Relaxed structures: K2AuAsS4

One point defect at a time was put into K2AuAsS4: Au-on-As antisite; S-on-Au antisite. The perfect cell has 32 atoms. Its lattice was held, and the atoms relaxed.

A neutral Au-on-As antisite in K2AuAsS4 (P21/m), 32-atom cell, relaxed in r2SCAN:
32
Lattice="6.6068 6.9334 0.0269 6.6068 -6.9334 0.0269 -6.1512 0 -9.58" pbc="T T T"
Au 0.58 0.066 -9.526
Au 0.58 3.4 -9.526
S -2.545 -1.661 -7.976
K -2.549 1.733 -7.951
S 4.062 -1.806 -7.949
K 4.077 1.733 -7.762
S 0.932 -3.536 -7.483
S 7.539 0.07 -7.456
S 1.081 0.089 -7.285
S 1.081 3.378 -7.285
As 2.188 -1.791 -6.929
As 2.188 5.257 -6.929
K 5.579 -1.821 -5.152
K -1.028 -1.645 -5.179
S -1.427 1.733 -4.936
S 2.301 -1.887 -4.791
S 2.301 5.354 -4.791
S 4.859 1.733 -4.749
K 1.577 1.733 -4.364
K 8.277 1.733 -4.435
Au 4.666 -5.2 -2.613
As 4.963 1.733 -2.623
S 5.721 -3.112 -2.256
S -0.885 -0.354 -2.282
S 6.217 -0.055 -2.177
S 6.217 3.522 -2.177
S 3.109 1.733 -1.572
K 2.88 -1.779 -1.506
K 9.487 -1.687 -1.479
S 9.521 1.733 -1.108
Au 6.421 -3.304 -0.1
Au 6.421 6.771 -0.1

A neutral Au-on-As antisite in K2AuAsS4 (P21/m), 32-atom cell, relaxed in PBEsol:
32
Lattice="6.5222 6.8243 0.0697 6.5222 -6.8243 0.0697 -6.1346 0 -9.5685" pbc="T T T"
Au 0.554 0.104 -9.479
Au 0.554 3.308 -9.479
S -2.497 -1.663 -7.98
S 4.025 -1.749 -7.91
K -2.496 1.706 -7.905
K 4.016 1.706 -7.737
S 0.88 -3.501 -7.495
S 7.402 0.089 -7.425
S 1.028 0.144 -7.242
S 1.028 3.268 -7.242
As 2.13 -1.754 -6.906
As 2.13 5.166 -6.906
K -1.055 -1.613 -5.178
K 5.467 -1.799 -5.108
S 2.223 -1.87 -4.761
S -1.374 1.706 -4.802
S 2.223 5.283 -4.761
S 4.82 1.706 -4.708
K 1.593 1.706 -4.33
K 8.196 1.706 -4.33
As 4.889 1.706 -2.573
Au 4.564 -5.118 -2.453
S -0.992 -0.453 -2.272
S 5.53 -2.959 -2.202
S 6.149 -0.093 -2.12
S 6.149 3.505 -2.12
S 3.024 1.706 -1.524
K 2.768 -1.709 -1.45
K 9.29 -1.703 -1.38
S 9.242 1.706 -1.01
Au 6.288 -3.155 -0.073
Au 6.288 6.567 -0.073

A neutral S-on-Au antisite in K2AuAsS4 (P21/m), 32-atom cell, spin-polarized, relaxed in r2SCAN:
32
Lattice="6.6068 6.9334 0.0269 6.6068 -6.9334 0.0269 -6.1512 0 -9.58" pbc="T T T"
Au 0.532 0.126 -9.495
Au 0.331 3.556 -9.492
K -2.667 1.697 -8.026
K 4.08 1.658 -8
S -2.571 -1.826 -7.899
S 4.012 -1.828 -7.883
S 0.889 -3.504 -7.345
S 1.095 0.154 -7.265
S 0.899 3.453 -7.277
S 7.747 0.15 -7.222
As 2.145 -1.752 -6.847
As 2.168 5.229 -6.821
K -1.064 -1.785 -5.125
K 5.565 -1.647 -5.097
S 4.853 -5.266 -4.798
S 4.83 1.711 -4.779
S 2.264 -1.807 -4.708
S 2.313 5.107 -4.673
K 1.593 1.84 -4.503
K 8.143 1.711 -4.411
As 4.867 -5.136 -2.675
As 4.895 1.751 -2.64
S 5.892 -3.239 -2.202
S -0.284 0.085 -2.223
S 5.954 3.626 -2.161
S 6.15 0.003 -2.145
S 9.648 1.572 -1.587
S 3.004 1.688 -1.64
K 9.583 -1.82 -1.455
K 2.957 -1.699 -1.456
S 6.263 6.619 -0.234
Au 6.47 -3.334 0.017

A neutral S-on-Au antisite in K2AuAsS4 (P21/m), 32-atom cell, spin-polarized, relaxed in PBEsol:
32
Lattice="6.5222 6.8243 0.0697 6.5222 -6.8243 0.0697 -6.1346 0 -9.5685" pbc="T T T"
Au 0.571 0.247 -9.455
Au 0.129 3.695 -9.452
K 4.185 1.501 -7.961
K -2.593 1.616 -8.03
S -2.563 -1.92 -7.872
S 3.967 -1.881 -7.834
S 0.735 -3.397 -7.306
S 1.169 0.298 -7.252
S 0.681 3.44 -7.254
S 7.661 0.216 -7.166
As 2.078 -1.695 -6.821
As 2.075 5.129 -6.779
K -1.133 -1.739 -5.1
K 5.408 -1.628 -5.019
S 4.8 -5.211 -4.722
S 2.158 -1.751 -4.672
S 4.774 1.673 -4.732
S 2.18 5.007 -4.625
K 1.572 1.797 -4.472
K 8.049 1.685 -4.327
As 4.788 -5.105 -2.585
As 4.805 1.718 -2.586
S -0.22 0.049 -2.226
S 5.717 -3.13 -2.136
S 6.141 0.02 -2.082
S 5.778 3.656 -2.134
S 2.905 1.588 -1.602
S 9.47 1.432 -1.467
K 9.354 -1.865 -1.363
K 2.859 -1.723 -1.382
S 6.328 6.446 -0.169
Au 6.294 -3.184 0.068
